Relaxed structures: HgZn5S5Se

A uniaxial stress strained HgZn5S5Se along [0001]. Positive strain is tensile. Indices refer to the conventional cell of the ordered crystal (P3m1). The atoms and the rest of the lattice relaxed, so that the only stress is the imposed one.

HgZn5S5Se (P3m1), relaxed in HSE06 (VASP):
{"group": "P3m1", "cell": {"a": 3.915, "c": 19.371}, "sites": [["Hg", "1c", "2/3", "1/3", 0.5052], ["S", "1b", "1/3", "2/3", 0.4484], ["S", "1b", "1/3", "2/3", 0.7957], ["S", "1c", "2/3", "1/3", 0.2892], ["S", "1c", "2/3", "1/3", 0.6358], ["S", "1c", "2/3", "1/3", 0.9559], ["Se", "1b", "1/3", "2/3", 0.1215], ["Zn", "1b", "1/3", "2/3", 0.3273], ["Zn", "1b", "1/3", "2/3", 0.6742], ["Zn", "1b", "1/3", "2/3", 0.9942], ["Zn", "1c", "2/3", "1/3", 0.1682], ["Zn", "1c", "2/3", "1/3", 0.8344]]}

HgZn5S5Se (P3m1), relaxed in LDA (VASP):
{"group": "P3m1", "cell": {"a": 3.824, "c": 19.036}, "sites": [["Hg", "1c", "2/3", "1/3", 0.5068], ["S", "1b", "1/3", "2/3", 0.4468], ["S", "1b", "1/3", "2/3", 0.7961], ["S", "1c", "2/3", "1/3", 0.2884], ["S", "1c", "2/3", "1/3", 0.6369], ["S", "1c", "2/3", "1/3", 0.9557], ["Se", "1b", "1/3", "2/3", 0.1208], ["Zn", "1b", "1/3", "2/3", 0.3266], ["Zn", "1b", "1/3", "2/3", 0.6751], ["Zn", "1b", "1/3", "2/3", 0.994], ["Zn", "1c", "2/3", "1/3", 0.1681], ["Zn", "1c", "2/3", "1/3", 0.8348]]}

HgZn5S5Se (P3m1), relaxed in revTPSS (VASP):
{"group": "P3m1", "cell": {"a": 3.872, "c": 19.26}, "sites": [["Hg", "1c", "2/3", "1/3", 0.507], ["S", "1b", "1/3", "2/3", 0.4462], ["S", "1b", "1/3", "2/3", 0.7965], ["S", "1c", "2/3", "1/3", 0.288], ["S", "1c", "2/3", "1/3", 0.6374], ["S", "1c", "2/3", "1/3", 0.9559], ["Se", "1b", "1/3", "2/3", 0.1207], ["Zn", "1b", "1/3", "2/3", 0.3259], ["Zn", "1b", "1/3", "2/3", 0.6755], ["Zn", "1b", "1/3", "2/3", 0.9942], ["Zn", "1c", "2/3", "1/3", 0.1677], ["Zn", "1c", "2/3", "1/3", 0.8351]]}

HgZn5S5Se (P3m1), -0.8% uniaxial strain along [0001], relaxed in HSE06 (VASP):
{"group": "P3m1", "cell": {"a": 3.924, "c": 19.217}, "sites": [["Hg", "1c", "2/3", "1/3", 0.5049], ["S", "1b", "1/3", "2/3", 0.4488], ["S", "1b", "1/3", "2/3", 0.796], ["S", "1c", "2/3", "1/3", 0.2896], ["S", "1c", "2/3", "1/3", 0.6362], ["S", "1c", "2/3", "1/3", 0.9561], ["Se", "1b", "1/3", "2/3", 0.1218], ["Zn", "1b", "1/3", "2/3", 0.3271], ["Zn", "1b", "1/3", "2/3", 0.6739], ["Zn", "1b", "1/3", "2/3", 0.9938], ["Zn", "1c", "2/3", "1/3", 0.1679], ["Zn", "1c", "2/3", "1/3", 0.834]]}

HgZn5S5Se (P3m1), -0.8% uniaxial strain along [0001], relaxed in PBEsol (GPAW):
{"group": "P3m1", "cell": {"a": 3.872, "c": 19.047}, "sites": [["Hg", "1c", "2/3", "1/3", 0.506], ["S", "1b", "1/3", "2/3", 0.4472], ["S", "1b", "1/3", "2/3", 0.7965], ["S", "1c", "2/3", "1/3", 0.2889], ["S", "1c", "2/3", "1/3", 0.6372], ["S", "1c", "2/3", "1/3", 0.9561], ["Se", "1b", "1/3", "2/3", 0.1212], ["Zn", "1b", "1/3", "2/3", 0.3262], ["Zn", "1b", "1/3", "2/3", 0.6747], ["Zn", "1b", "1/3", "2/3", 0.9937], ["Zn", "1c", "2/3", "1/3", 0.1678], ["Zn", "1c", "2/3", "1/3", 0.8345]]}

HgZn5S5Se (P3m1), -0.8% uniaxial strain along [0001], relaxed in r2SCAN (VASP):
{"group": "P3m1", "cell": {"a": 3.896, "c": 19.169}, "sites": [["Hg", "1c", "2/3", "1/3", 0.5061], ["S", "1b", "1/3", "2/3", 0.4472], ["S", "1b", "1/3", "2/3", 0.7963], ["S", "1c", "2/3", "1/3", 0.2888], ["S", "1c", "2/3", "1/3", 0.6372], ["S", "1c", "2/3", "1/3", 0.956], ["Se", "1b", "1/3", "2/3", 0.1213], ["Zn", "1b", "1/3", "2/3", 0.3265], ["Zn", "1b", "1/3", "2/3", 0.6746], ["Zn", "1b", "1/3", "2/3", 0.9939], ["Zn", "1c", "2/3", "1/3", 0.1677], ["Zn", "1c", "2/3", "1/3", 0.8345]]}

HgZn5S5Se (P3m1), -0.8% uniaxial strain along [0001], relaxed in LDA (VASP):
{"group": "P3m1", "cell": {"a": 3.833, "c": 18.885}, "sites": [["Hg", "1c", "2/3", "1/3", 0.5064], ["S", "1b", "1/3", "2/3", 0.4471], ["S", "1b", "1/3", "2/3", 0.7964], ["S", "1c", "2/3", "1/3", 0.2888], ["S", "1c", "2/3", "1/3", 0.6373], ["S", "1c", "2/3", "1/3", 0.956], ["Se", "1b", "1/3", "2/3", 0.121], ["Zn", "1b", "1/3", "2/3", 0.3262], ["Zn", "1b", "1/3", "2/3", 0.6748], ["Zn", "1b", "1/3", "2/3", 0.9936], ["Zn", "1c", "2/3", "1/3", 0.1678], ["Zn", "1c", "2/3", "1/3", 0.8345]]}

HgZn5S5Se (P3m1), -1.6% uniaxial strain along [0001], relaxed in HSE06 (VASP):
{"group": "P3m1", "cell": {"a": 3.933, "c": 19.062}, "sites": [["Hg", "1c", "2/3", "1/3", 0.5045], ["S", "1b", "1/3", "2/3", 0.4491], ["S", "1b", "1/3", "2/3", 0.7963], ["S", "1c", "2/3", "1/3", 0.2899], ["S", "1c", "2/3", "1/3", 0.6365], ["S", "1c", "2/3", "1/3", 0.9565], ["Se", "1b", "1/3", "2/3", 0.1221], ["Zn", "1b", "1/3", "2/3", 0.3267], ["Zn", "1b", "1/3", "2/3", 0.6736], ["Zn", "1b", "1/3", "2/3", 0.9935], ["Zn", "1c", "2/3", "1/3", 0.1676], ["Zn", "1c", "2/3", "1/3", 0.8337]]}

HgZn5S5Se (P3m1), -1.6% uniaxial strain along [0001], relaxed in PBEsol (GPAW):
{"group": "P3m1", "cell": {"a": 3.881, "c": 18.893}, "sites": [["Hg", "1c", "2/3", "1/3", 0.5056], ["S", "1b", "1/3", "2/3", 0.4475], ["S", "1b", "1/3", "2/3", 0.7968], ["S", "1c", "2/3", "1/3", 0.2893], ["S", "1c", "2/3", "1/3", 0.6376], ["S", "1c", "2/3", "1/3", 0.9565], ["Se", "1b", "1/3", "2/3", 0.1215], ["Zn", "1b", "1/3", "2/3", 0.3259], ["Zn", "1b", "1/3", "2/3", 0.6744], ["Zn", "1b", "1/3", "2/3", 0.9933], ["Zn", "1c", "2/3", "1/3", 0.1675], ["Zn", "1c", "2/3", "1/3", 0.8341]]}

HgZn5S5Se (P3m1), -1.6% uniaxial strain along [0001], relaxed in r2SCAN (VASP):
{"group": "P3m1", "cell": {"a": 3.906, "c": 19.014}, "sites": [["Hg", "1c", "2/3", "1/3", 0.5056], ["S", "1b", "1/3", "2/3", 0.4475], ["S", "1b", "1/3", "2/3", 0.7967], ["S", "1c", "2/3", "1/3", 0.2891], ["S", "1c", "2/3", "1/3", 0.6376], ["S", "1c", "2/3", "1/3", 0.9564], ["Se", "1b", "1/3", "2/3", 0.1216], ["Zn", "1b", "1/3", "2/3", 0.3259], ["Zn", "1b", "1/3", "2/3", 0.6744], ["Zn", "1b", "1/3", "2/3", 0.9935], ["Zn", "1c", "2/3", "1/3", 0.1673], ["Zn", "1c", "2/3", "1/3", 0.8343]]}

HgZn5S5Se (P3m1), -1.6% uniaxial strain along [0001], relaxed in LDA (VASP):
{"group": "P3m1", "cell": {"a": 3.842, "c": 18.733}, "sites": [["Hg", "1c", "2/3", "1/3", 0.5059], ["S", "1b", "1/3", "2/3", 0.4474], ["S", "1b", "1/3", "2/3", 0.7968], ["S", "1c", "2/3", "1/3", 0.2892], ["S", "1c", "2/3", "1/3", 0.6377], ["S", "1c", "2/3", "1/3", 0.9564], ["Se", "1b", "1/3", "2/3", 0.1214], ["Zn", "1b", "1/3", "2/3", 0.3258], ["Zn", "1b", "1/3", "2/3", 0.6744], ["Zn", "1b", "1/3", "2/3", 0.9933], ["Zn", "1c", "2/3", "1/3", 0.1675], ["Zn", "1c", "2/3", "1/3", 0.8342]]}

HgZn5S5Se (P3m1), -2.4% uniaxial strain along [0001], relaxed in HSE06 (VASP):
{"group": "P3m1", "cell": {"a": 3.942, "c": 18.907}, "sites": [["Hg", "1c", "2/3", "1/3", 0.504], ["S", "1b", "1/3", "2/3", 0.4493], ["S", "1b", "1/3", "2/3", 0.7968], ["S", "1c", "2/3", "1/3", 0.2903], ["S", "1c", "2/3", "1/3", 0.6369], ["S", "1c", "2/3", "1/3", 0.9569], ["Se", "1b", "1/3", "2/3", 0.1224], ["Zn", "1b", "1/3", "2/3", 0.3262], ["Zn", "1b", "1/3", "2/3", 0.6733], ["Zn", "1b", "1/3", "2/3", 0.9931], ["Zn", "1c", "2/3", "1/3", 0.1672], ["Zn", "1c", "2/3", "1/3", 0.8335]]}

HgZn5S5Se (P3m1), -2.4% uniaxial strain along [0001], relaxed in PBEsol (GPAW):
{"group": "P3m1", "cell": {"a": 3.89, "c": 18.74}, "sites": [["Hg", "1c", "2/3", "1/3", 0.5052], ["S", "1b", "1/3", "2/3", 0.4479], ["S", "1b", "1/3", "2/3", 0.7972], ["S", "1c", "2/3", "1/3", 0.2897], ["S", "1c", "2/3", "1/3", 0.638], ["S", "1c", "2/3", "1/3", 0.9568], ["Se", "1b", "1/3", "2/3", 0.1219], ["Zn", "1b", "1/3", "2/3", 0.3255], ["Zn", "1b", "1/3", "2/3", 0.674], ["Zn", "1b", "1/3", "2/3", 0.9929], ["Zn", "1c", "2/3", "1/3", 0.1672], ["Zn", "1c", "2/3", "1/3", 0.8338]]}

HgZn5S5Se (P3m1), -2.4% uniaxial strain along [0001], relaxed in r2SCAN (VASP):
{"group": "P3m1", "cell": {"a": 3.915, "c": 18.86}, "sites": [["Hg", "1c", "2/3", "1/3", 0.5051], ["S", "1b", "1/3", "2/3", 0.4477], ["S", "1b", "1/3", "2/3", 0.7971], ["S", "1c", "2/3", "1/3", 0.2895], ["S", "1c", "2/3", "1/3", 0.6379], ["S", "1c", "2/3", "1/3", 0.9568], ["Se", "1b", "1/3", "2/3", 0.122], ["Zn", "1b", "1/3", "2/3", 0.3255], ["Zn", "1b", "1/3", "2/3", 0.6741], ["Zn", "1b", "1/3", "2/3", 0.9933], ["Zn", "1c", "2/3", "1/3", 0.1671], ["Zn", "1c", "2/3", "1/3", 0.834]]}

HgZn5S5Se (P3m1), -2.4% uniaxial strain along [0001], relaxed in LDA (VASP):
{"group": "P3m1", "cell": {"a": 3.852, "c": 18.581}, "sites": [["Hg", "1c", "2/3", "1/3", 0.5055], ["S", "1b", "1/3", "2/3", 0.4477], ["S", "1b", "1/3", "2/3", 0.7971], ["S", "1c", "2/3", "1/3", 0.2897], ["S", "1c", "2/3", "1/3", 0.638], ["S", "1c", "2/3", "1/3", 0.9568], ["Se", "1b", "1/3", "2/3", 0.1217], ["Zn", "1b", "1/3", "2/3", 0.3255], ["Zn", "1b", "1/3", "2/3", 0.674], ["Zn", "1b", "1/3", "2/3", 0.9929], ["Zn", "1c", "2/3", "1/3", 0.1673], ["Zn", "1c", "2/3", "1/3", 0.8338]]}

HgZn5S5Se (P3m1), -2.4% uniaxial strain along [0001], relaxed in revTPSS (VASP):
{"group": "P3m1", "cell": {"a": 3.901, "c": 18.798}, "sites": [["Hg", "1c", "2/3", "1/3", 0.5056], ["S", "1b", "1/3", "2/3", 0.4473], ["S", "1b", "1/3", "2/3", 0.7976], ["S", "1c", "2/3", "1/3", 0.2893], ["S", "1c", "2/3", "1/3", 0.6386], ["S", "1c", "2/3", "1/3", 0.957], ["Se", "1b", "1/3", "2/3", 0.1217], ["Zn", "1b", "1/3", "2/3", 0.3248], ["Zn", "1b", "1/3", "2/3", 0.6744], ["Zn", "1b", "1/3", "2/3", 0.9929], ["Zn", "1c", "2/3", "1/3", 0.1668], ["Zn", "1c", "2/3", "1/3", 0.834]]}

HgZn5S5Se (P3m1), -2.4% uniaxial strain along [0001], other dimensions held, relaxed in HSE06 (VASP):
{"group": "P3m1", "cell": {"a": 3.915, "c": 18.907}, "sites": [["Hg", "1c", "2/3", "1/3", 0.5046], ["S", "1b", "1/3", "2/3", 0.449], ["S", "1b", "1/3", "2/3", 0.7967], ["S", "1c", "2/3", "1/3", 0.29], ["S", "1c", "2/3", "1/3", 0.6369], ["S", "1c", "2/3", "1/3", 0.9567], ["Se", "1b", "1/3", "2/3", 0.1221], ["Zn", "1b", "1/3", "2/3", 0.3263], ["Zn", "1b", "1/3", "2/3", 0.6735], ["Zn", "1b", "1/3", "2/3", 0.9932], ["Zn", "1c", "2/3", "1/3", 0.1674], ["Zn", "1c", "2/3", "1/3", 0.8337]]}

HgZn5S5Se (P3m1), -2.4% uniaxial strain along [0001], other dimensions held, relaxed in PBEsol (GPAW):
{"group": "P3m1", "cell": {"a": 3.863, "c": 18.74}, "sites": [["Hg", "1c", "2/3", "1/3", 0.5057], ["S", "1b", "1/3", "2/3", 0.4475], ["S", "1b", "1/3", "2/3", 0.797], ["S", "1c", "2/3", "1/3", 0.2894], ["S", "1c", "2/3", "1/3", 0.6379], ["S", "1c", "2/3", "1/3", 0.9566], ["Se", "1b", "1/3", "2/3", 0.1215], ["Zn", "1b", "1/3", "2/3", 0.3255], ["Zn", "1b", "1/3", "2/3", 0.6743], ["Zn", "1b", "1/3", "2/3", 0.9931], ["Zn", "1c", "2/3", "1/3", 0.1674], ["Zn", "1c", "2/3", "1/3", 0.834]]}

HgZn5S5Se (P3m1), -2.4% uniaxial strain along [0001], other dimensions held, relaxed in r2SCAN (VASP):
{"group": "P3m1", "cell": {"a": 3.888, "c": 18.86}, "sites": [["Hg", "1c", "2/3", "1/3", 0.5057], ["S", "1b", "1/3", "2/3", 0.4474], ["S", "1b", "1/3", "2/3", 0.7969], ["S", "1c", "2/3", "1/3", 0.2892], ["S", "1c", "2/3", "1/3", 0.6378], ["S", "1c", "2/3", "1/3", 0.9566], ["Se", "1b", "1/3", "2/3", 0.1216], ["Zn", "1b", "1/3", "2/3", 0.3256], ["Zn", "1b", "1/3", "2/3", 0.6743], ["Zn", "1b", "1/3", "2/3", 0.9934], ["Zn", "1c", "2/3", "1/3", 0.1673], ["Zn", "1c", "2/3", "1/3", 0.8341]]}

HgZn5S5Se (P3m1), -2.4% uniaxial strain along [0001], other dimensions held, relaxed in LDA (VASP):
{"group": "P3m1", "cell": {"a": 3.825, "c": 18.581}, "sites": [["Hg", "1c", "2/3", "1/3", 0.506], ["S", "1b", "1/3", "2/3", 0.4473], ["S", "1b", "1/3", "2/3", 0.797], ["S", "1c", "2/3", "1/3", 0.2894], ["S", "1c", "2/3", "1/3", 0.638], ["S", "1c", "2/3", "1/3", 0.9566], ["Se", "1b", "1/3", "2/3", 0.1214], ["Zn", "1b", "1/3", "2/3", 0.3255], ["Zn", "1b", "1/3", "2/3", 0.6743], ["Zn", "1b", "1/3", "2/3", 0.993], ["Zn", "1c", "2/3", "1/3", 0.1674], ["Zn", "1c", "2/3", "1/3", 0.834]]}
